Relaxed structures: Sr2La2O5

In Sr2La2O5, one La atom in 8 was replaced by Ba or Hf. All runs used one cell of 36 atoms, in which the atoms and the lattice relaxed.

Sr2La2O5 (Cmce), relaxed in r2SCAN:
{"group": "Cmce", "cell": {"a": 12.276, "b": 6.821, "c": 6.857}, "sites": [["La", "8f", 0, 0.1673, 0.333], ["O", "4a", 0, 0, 0], ["O", "16g", 0.13, 0.1585, 0.6519], ["Sr", "8d", 0.2063, 0, 0]]}

Ba substituting for La in Sr2La2O5 (Cmce), 1 in 8, spin-polarized, relaxed in r2SCAN:
36
Lattice="0 -6.8539 0.0021 -6.1464 3.427 -0.0011 0 0.0042 -13.8129" pbc="T T T"
O -1.598 -4.389 -12.93
O -4.549 -0.962 -12.931
La 0 -2.281 -12.66
Ba 0 -5.751 -11.473
O -1.679 -1.207 -11.399
O -4.467 2.22 -11.4
Sr -2.527 -3.449 -10.335
O 0 -3.372 -10.269
Sr -3.619 -0.022 -10.336
O -1.663 -5.797 -9.177
O -4.483 -2.37 -9.178
La 0 -1.156 -9.177
La 0 -4.592 -8.029
O -1.563 -2.33 -7.888
O -4.584 1.097 -7.89
Sr -3.604 -3.429 -6.901
Sr -2.542 -0.002 -6.902
O 0 0.001 -6.865
O -1.586 -4.509 -5.846
La 0 -2.286 -5.753
O -4.56 -1.082 -5.847
La 0 -5.711 -4.6
O -1.594 -1.088 -4.492
O -4.553 2.339 -4.493
Sr -2.535 -3.428 -3.458
O 0 -3.432 -3.466
Sr -3.611 -0.002 -3.459
O -1.589 -5.766 -2.437
O -4.558 -2.34 -2.438
La 0 -1.126 -2.322
La 0 -4.538 -1.168
O -1.596 -2.35 -1.118
O -4.55 1.077 -1.119
O 0 -0.058 -0.096
Sr -3.623 -3.327 -0.019
Sr -2.523 0.1 -0.02

Ba substituting for La in Sr2La2O5 (Cmce), 1 in 8, spin-polarized, relaxed in PBEsol:
36
Lattice="0 -6.7878 0.0083 -6.0938 3.3939 -0.0041 0 0.0166 -13.687" pbc="T T T"
O -1.587 -4.34 -12.799
O -4.507 -0.946 -12.804
La 0 -2.257 -12.553
Ba 0 -5.692 -11.362
O -1.653 -1.196 -11.279
O -4.441 2.198 -11.283
Sr -2.502 -3.418 -10.243
O 0 -3.342 -10.161
Sr -3.592 -0.024 -10.247
O -1.649 -5.744 -9.085
O -4.445 -2.35 -9.089
La 0 -1.129 -9.109
La 0 -4.533 -7.946
O -1.545 -2.302 -7.809
O -4.548 1.092 -7.813
Sr -3.578 -3.392 -6.836
Sr -2.516 0.002 -6.84
O 0 0.008 -6.801
O -1.57 -4.457 -5.79
O -4.524 -1.063 -5.794
La 0 -2.268 -5.711
La 0 -5.661 -4.543
O -1.577 -1.065 -4.452
O -4.517 2.329 -4.456
Sr -2.509 -3.386 -3.423
O 0 -3.39 -3.436
Sr -3.584 0.008 -3.427
O -1.57 -5.699 -2.415
O -4.524 -2.306 -2.419
La 0 -1.103 -2.308
La 0 -4.479 -1.141
O -1.586 -2.321 -1.116
O -4.508 1.073 -1.12
O 0 -0.057 -0.096
Sr -3.588 -3.29 -0.017
Sr -2.506 0.104 -0.021

Ba substituting for La in Sr2La2O5 (Cmce), 1 in 8, spin-polarized, relaxed in r2SCAN+D3(BJ)-ATM:
36
Lattice="0 -6.8332 0.002 -6.1323 3.4166 -0.001 0 0.004 -13.7708" pbc="T T T"
O -1.597 -4.377 -12.891
O -4.535 -0.96 -12.892
La 0 -2.27 -12.624
Ba 0 -5.734 -11.436
O -1.68 -1.199 -11.369
O -4.452 2.218 -11.37
Sr -2.521 -3.436 -10.303
Sr -3.611 -0.02 -10.304
O 0 -3.36 -10.239
O -1.662 -5.776 -9.151
O -4.47 -2.36 -9.152
La 0 -1.15 -9.151
La 0 -4.575 -8.006
O -1.561 -2.324 -7.867
O -4.571 1.093 -7.868
Sr -3.596 -3.419 -6.88
Sr -2.537 -0.002 -6.881
O 0 0.001 -6.844
O -1.588 -4.498 -5.824
O -4.544 -1.081 -5.825
La 0 -2.283 -5.739
La 0 -5.698 -4.588
O -1.591 -1.089 -4.476
O -4.541 2.327 -4.477
O 0 -3.426 -3.452
Sr -3.602 -0.005 -3.451
Sr -2.53 -3.421 -3.45
O -1.59 -5.753 -2.424
O -4.543 -2.336 -2.425
La 0 -1.121 -2.319
La 0 -4.52 -1.166
O -1.591 -2.344 -1.11
O -4.541 1.072 -1.111
O 0 -0.059 -0.094
Sr -3.618 -3.317 -0.018
Sr -2.515 0.1 -0.019

Hf substituting for La in Sr2La2O5 (Cmce), 1 in 8, spin-polarized, relaxed in r2SCAN:
36
Lattice="0 -6.8262 0.0308 -6.1898 3.4131 -0.0154 0 0.0615 -13.4099" pbc="T T T"
Sr -3.552 -3.152 -13.156
Sr -2.637 0.262 -13.172
O 0 -6.601 -13.055
O -1.466 -4.447 -12.27
O -4.724 -1.034 -12.285
La 0 -2.021 -12.2
O -2.043 -1.476 -11.273
O -4.147 1.937 -11.288
Hf 0 -5.328 -11.162
O 0 -3.447 -10.057
Sr -2.589 -3.486 -10.021
Sr -3.601 -0.073 -10.036
O -1.416 -5.77 -9.368
O -4.774 -2.357 -9.383
La 0 -1.083 -9.043
La 0 -4.563 -7.864
O -1.686 -2.279 -7.731
O -4.504 1.134 -7.746
O 0 -6.782 -6.782
Sr -2.551 -0.023 -6.653
Sr -3.638 -3.437 -6.638
O -1.596 -4.5 -5.717
O -4.593 -1.087 -5.732
La 0 -2.243 -5.605
La 0 -5.629 -4.425
O -1.604 -1.021 -4.377
O -4.586 2.392 -4.393
O 0 -3.361 -3.38
Sr -3.637 0.038 -3.262
Sr -2.553 -3.375 -3.247
O -4.596 -2.285 -2.257
O -1.594 -5.698 -2.241
La 0 -1.074 -2.186
La 0 -4.467 -1.01
O -1.576 -2.31 -1.03
O -4.614 1.103 -1.046

Hf substituting for La in Sr2La2O5 (Cmce), 1 in 8, spin-polarized, relaxed in PBEsol:
36
Lattice="0 -6.7701 0.0366 -6.1339 3.3851 -0.0183 0 0.073 -13.2909" pbc="T T T"
Sr -3.535 -3.125 -13.052
Sr -2.599 0.26 -13.07
O 0 -6.53 -12.915
O -1.466 -4.385 -12.164
O -4.667 -1 -12.183
La 0 -2.014 -12.103
O -4.132 1.957 -11.168
Hf 0 -5.278 -11.058
O -2.001 -1.428 -11.15
O 0 -3.398 -9.967
Sr -2.561 -3.433 -9.932
Sr -3.573 -0.048 -9.95
O -1.396 -5.718 -9.3
O -4.737 -2.333 -9.318
La 0 -1.074 -8.962
La 0 -4.52 -7.787
O -4.472 1.119 -7.666
O -1.662 -2.266 -7.648
O 0 -6.723 -6.72
Sr -3.607 -3.414 -6.573
Sr -2.527 -0.029 -6.592
O -1.581 -4.46 -5.656
O -4.553 -1.075 -5.674
La 0 -2.239 -5.564
La 0 -5.593 -4.375
O -4.547 2.374 -4.352
O -1.587 -1.011 -4.334
O 0 -3.334 -3.339
Sr -2.527 -3.343 -3.219
Sr -3.607 0.042 -3.237
O -1.577 -5.656 -2.213
O -4.557 -2.271 -2.231
La 0 -1.054 -2.18
La 0 -4.415 -0.998
O -1.565 -2.279 -1.015
O -4.569 1.106 -1.033

Hf substituting for La in Sr2La2O5 (Cmce), 1 in 8, spin-polarized, relaxed in r2SCAN+D3(BJ)-ATM:
36
Lattice="0 -6.8054 0.0318 -6.1718 3.4027 -0.0159 0 0.0635 -13.3676" pbc="T T T"
Sr -3.546 -3.154 -13.122
Sr -2.626 0.248 -13.138
O 0 -6.581 -13.017
O -1.466 -4.435 -12.231
La 0 -2.02 -12.164
O -4.705 -1.032 -12.247
O -2.028 -1.461 -11.227
O -4.144 1.942 -11.243
Hf 0 -5.317 -11.127
Sr -2.581 -3.472 -9.987
O 0 -3.437 -10.026
Sr -3.591 -0.069 -10.003
O -1.415 -5.75 -9.334
O -4.757 -2.347 -9.349
La 0 -1.077 -9.022
La 0 -4.543 -7.837
O -1.683 -2.272 -7.708
O -4.488 1.131 -7.724
O 0 -6.759 -6.756
Sr -3.629 -3.422 -6.62
Sr -2.542 -0.019 -6.636
O -1.594 -4.481 -5.696
O -4.577 -1.078 -5.712
La 0 -2.238 -5.591
La 0 -5.614 -4.409
O -1.602 -1.019 -4.362
O -4.57 2.384 -4.378
O 0 -3.352 -3.364
Sr -3.626 0.043 -3.257
Sr -2.546 -3.36 -3.241
O -1.59 -5.685 -2.232
O -4.581 -2.282 -2.248
La 0 -1.065 -2.18
La 0 -4.45 -1.007
O -1.577 -2.297 -1.022
O -4.594 1.106 -1.038
